Relaxed structures: Y3Si6N11

Biaxial strain was applied to Y3Si6N11 in the (110) plane. Positive strain is tensile. Indices refer to the conventional cell of the ordered crystal (P4bm). The atoms and the rest of the lattice relaxed, so that the only stress is the imposed one.

Y3Si6N11 (P4bm), -0.75% biaxial strain in the (110) plane, relaxed in PBEsol (VASP):
{"group": "Cmm2", "cell": {"a": 13.88, "b": 14.021, "c": 4.81}, "sites": [["N", "2a", 0, 0, 0.0868], ["N", "2b", 0, 0.5, 0.0833], ["N", "4d", 0.1505, 0, 0.6928], ["N", "4e", 0, 0.3495, 0.6936], ["N", "8f", 0.0998, 0.3208, 0.1743], ["N", "8f", 0.1188, 0.1991, 0.6563], ["N", "8f", 0.1789, 0.0995, 0.1738], ["N", "8f", 0.199, 0.381, 0.6578], ["Si", "4d", 0.1192, 0, 0.0445], ["Si", "4e", 0, 0.3809, 0.0445], ["Si", "8f", 0.1062, 0.3142, 0.5323], ["Si", "8f", 0.1853, 0.106, 0.5319], ["Y", "4c", 0.25, 0.25, 0.9739], ["Y", "4d", 0.1825, 0.5, 0.9885], ["Y", "4e", 0, 0.1828, 0.9928]]}

Y3Si6N11 (P4bm), -1.5% biaxial strain in the (110) plane, relaxed in PBEsol (VASP):
{"group": "Cmm2", "cell": {"a": 13.775, "b": 14.058, "c": 4.774}, "sites": [["N", "2a", 0, 0, 0.0954], ["N", "2b", 0, 0.5, 0.0875], ["N", "4d", 0.1487, 0, 0.6898], ["N", "4e", 0, 0.3515, 0.691], ["N", "8f", 0.1003, 0.3207, 0.1725], ["N", "8f", 0.118, 0.1995, 0.6554], ["N", "8f", 0.1785, 0.0997, 0.1716], ["N", "8f", 0.1994, 0.3814, 0.6584], ["Si", "4d", 0.119, 0, 0.0442], ["Si", "4e", 0, 0.3812, 0.0443], ["Si", "8f", 0.1064, 0.3145, 0.5323], ["Si", "8f", 0.1843, 0.1061, 0.5316], ["Y", "4c", 0.25, 0.25, 0.9742], ["Y", "4d", 0.1821, 0.5, 0.9904], ["Y", "4e", 0, 0.1826, 0.9996]]}

Y3Si6N11 (P4bm), -2.25% biaxial strain in the (110) plane, relaxed in PBEsol (VASP):
{"group": "Cmm2", "cell": {"a": 13.67, "b": 14.093, "c": 4.738}, "sites": [["N", "2a", 0, 0, 0.1052], ["N", "2b", 0, 0.5, 0.0922], ["N", "4d", 0.1467, 0, 0.6869], ["N", "4e", 0, 0.3538, 0.688], ["N", "8f", 0.1008, 0.3207, 0.1706], ["N", "8f", 0.117, 0.1999, 0.6543], ["N", "8f", 0.1781, 0.0999, 0.1693], ["N", "8f", 0.1999, 0.3818, 0.6587], ["Si", "4d", 0.1187, 0, 0.0439], ["Si", "4e", 0, 0.3815, 0.0439], ["Si", "8f", 0.1066, 0.3149, 0.5323], ["Si", "8f", 0.1832, 0.1061, 0.5314], ["Y", "4c", 0.25, 0.25, 0.9744], ["Y", "4d", 0.1818, 0.5, 0.9923], ["Y", "4e", 0, 0.1823, 0.0072]]}

Y3Si6N11 (P4bm), -2.25% biaxial strain in the (110) plane, other dimensions held, relaxed in PBEsol (VASP):
{"group": "Cmm2", "cell": {"a": 13.67, "b": 13.985, "c": 4.738}, "sites": [["N", "2a", 0, 0, 0.1079], ["N", "2b", 0, 0.5, 0.0976], ["N", "4d", 0.145, 0, 0.6859], ["N", "4e", 0, 0.3554, 0.6866], ["N", "8f", 0.101, 0.3209, 0.1699], ["N", "8f", 0.1165, 0.2001, 0.6548], ["N", "8f", 0.1782, 0.1004, 0.1689], ["N", "8f", 0.2002, 0.3825, 0.658], ["Si", "4d", 0.1186, 0, 0.0433], ["Si", "4e", 0, 0.3815, 0.0433], ["Si", "8f", 0.1066, 0.3157, 0.5317], ["Si", "8f", 0.1829, 0.1062, 0.5311], ["Y", "4c", 0.25, 0.25, 0.9737], ["Y", "4d", 0.1816, 0.5, 0.9963], ["Y", "4e", 0, 0.1818, 0.008]]}
